ZrCr2Mn (F-43m)

ZrCr2Mn was derived from TiCr2Mn (F-43m) by replacing Ti by Zr.

Our DFT code relaxed the cell in r2SCAN, with our DFT code's soft PAW datasets, plane waves to 500 eV, Gaussian smearing of 0.1 eV. That geometry also served for RPA@r2SCAN (VASP). A copy was also relaxed with PBEsol (our DFT code).

Computing times, on virtual CPUs of a shared AMD EPYC server
Method | k-points | One run
r2SCAN (our DFT code) | 11×11×11 | 34 s on 1 CPU
r2SCAN (VASP) | 11×11×11 | not given
PBEsol (our DFT code) | 11×11×11 | 35 s on 1 CPU
LAK (VASP) | 11×11×11 | not given
HSE06 (our DFT code) | 9×9×9 | 49 s on 4 CPUs
HISS (our DFT code) | 9×9×9 | 79 s on 4 CPUs
RPA@r2SCAN (VASP) | n/a | not given
One run is the wall time to compute the 4-atom cell from scratch, at fixed geometry with those k-points, plus any analysis of its bands, orbitals and charges, which differs between methods. The RPA's time for a cell covers about twenty starts of its program, on the primitive cell and several k-meshes, which count as one run.

The properties listed below are for a state with no moment on Cr or Mn. The formation energy's elemental references include antiferromagnetic fcc Mn. The RPA's numerical error is about 5 meV per atom in a crystal with a clear gap and 15 in one without, or at times three times that, so it doesn't resolve smaller differences. Its formation energies count from magnetic elements whose own energies can be 0.1 to 0.2 eV per atom off. The density of states is a broadened average over interpolated bands, and can be 20% or more from the value at the Fermi level itself. A review of the runs doubts the formation energy from r2SCAN (our DFT code) and LAK (VASP), as a missing or small moment may come from starting with too little spin, or none.

The crystal is cubic (F-43m). Its primitive cell in extended XYZ format, in Å:
4
Lattice="0 2.9928 2.9928 2.9928 0 2.9928 2.9928 2.9928 0" pbc="T T T"
Zr 0 0 0
Cr 2.993 2.993 2.993
Cr 4.489 4.489 4.489
Mn 1.496 1.496 1.496

At 0 K, r2SCAN finds no imaginary vibration at the zone centre. In r2SCAN it is unstable against its elements.

Formation energy (eV/atom): r2SCAN gives 0.423, PBEsol gives 0.147, RPA@r2SCAN gives 0.117
Volume per atom (Å³): r2SCAN gives 13.40, PBEsol gives 13.13
Bulk modulus (GPa): PBEsol gives 208
Density of states at E_F (states/eV per atom): r2SCAN gives 0.74, PBEsol gives 0.71
Shear modulus (GPa): PBEsol gives 72

It has no band gap in r2SCAN, and the states at the Fermi level are mainly Cr d and Mn d. It has none in HSE06 or HISS either. LAK in the program VASP disagrees on the formation energy, giving 0.736 eV/atom. The machine-learned potential MACE-MPA-0 disagrees on the shear modulus, giving 42 GPa.